Relaxed structures: TaW

The Ta and W atoms of TaW were arranged in different patterns on the sites that they share. All patterns used one cell of 8 atoms, and the atoms and the lattice relaxed.

TaW (R-3m), relaxed in PBE (GPAW):
{"group": "R-3m", "cell": {"a": 9.18, "c": 5.596}, "sites": [["Ta", "3a", 0, 0, 0], ["Ta", "9d", 0, 0.5, 0.5], ["W", "3b", 0, 0, 0.5], ["W", "9e", 0, 0.5, 0]]}

TaW (I41/amd), relaxed in PBE (GPAW):
{"group": "I4_1/amd", "origin": 2, "cell": {"a": 6.479, "c": 6.484}, "sites": [["Ta", "8d", 0, 0, 0.5], ["W", "8c", 0, 0, 0]]}
